Crystal record: Fe2PdAlC (P4/mmm)

Fe2PdAlC was modelled from Fe2NiAlC (P4/mmm) by replacing Ni by Pd.

Method
Structure relaxed by PBEsol in the program VASP. Relaxed separately: the hybrid HSE06 (our DFT code).

Computing times, on virtual CPUs of a shared AMD EPYC server
Method | k-points | One run
PBEsol (VASP) | 11×11×11 | not given
r2SCAN (our DFT code) | 11×11×11 | 54 s on 1 CPU
HSE06 (our DFT code) | 9×9×9 | 40 s on 8 CPUs
PBEsol+DMFT (w2dynamics) | 16×16×14 | not given
One run is the wall time to compute the 5-atom cell from scratch, at fixed geometry with those k-points, plus any analysis of its bands, orbitals and charges, which differs between methods. DMFT's k-points and times are for primitive cells, which can have fewer atoms, and one run covers its bands and all the iterations of its loop.

A machine-learned potential finds that this structure, once disturbed, distorts and gains at least 53 meV per atom. The formation energy's elemental references include diamond-cubic C. The anisotropy is the energy with the spins across an axis, as a mean over such directions, less that with them along it. Here that axis is the crystal's main axis of symmetry. It is the spin-orbit part alone, with no dipolar or shape energy, for a perfectly ordered crystal at 0 K, from the magnetic force theorem on a finer k-mesh than the one listed (in the first method, 17×17×16). In tests on 17 metals, PBEsol gave the measured sign for 16, but came within a factor of two for only 10. HSE06 tends to make a metal's bands too wide and its moments too large, so a GGA is often nearer to measurement. Bulk Fe2PdAlC was computed with parallel spins. At its relaxed geometry under PBEsol, the lower of two antiparallel starts ends within 15 meV per magnetic atom, so the true order is left open.

Structure
The crystal is tetragonal (P4/mmm). Its primitive cell in POSCAR format:
Fe2PdAlC
1.0
3.7241 0 0
0 3.7241 0
0 0 4.1226
C Al Fe Pd
1 1 2 1
Direct
0 0 0.5
0.5 0.5 0
0 0.5 0.5
0.5 0 0.5
0 0 0

Stability
At 0 K, PBEsol finds no imaginary vibration at the zone centre, though the machine-learned potential PET-OMat-S finds it unstable, with imaginary vibration in a supercell of 40 atoms (down to 89i cm⁻¹).

Properties
Property | Method and value
Formation energy (eV/atom) | PBEsol gives −0.131
Spin moment per atom (μB) | PBEsol gives 0.51, HSE06 gives 1.01
Volume per atom (Å³) | PBEsol gives 11.43
Magnetocrystalline anisotropy (positive for an easy axis), in meV/atom | PBEsol gives −0.045

It has no band gap in PBEsol, and the states at the Fermi level are mainly Fe d. It has none in HSE06 either. Dynamical mean-field theory (PBEsol+DMFT in w2dynamics; U = 6.6 eV and J = 0.82 eV on Fe d; U = 5.1 eV and J = 0.7 eV on Pd d) describes the paramagnet at 600 K. Such results depend on U and J. The paramagnet is a metal whose quasiparticles are damped, so its mass enhancement is rough. It has a mass enhancement of 2.6 and unscreened d moments of up to 1.0 μB.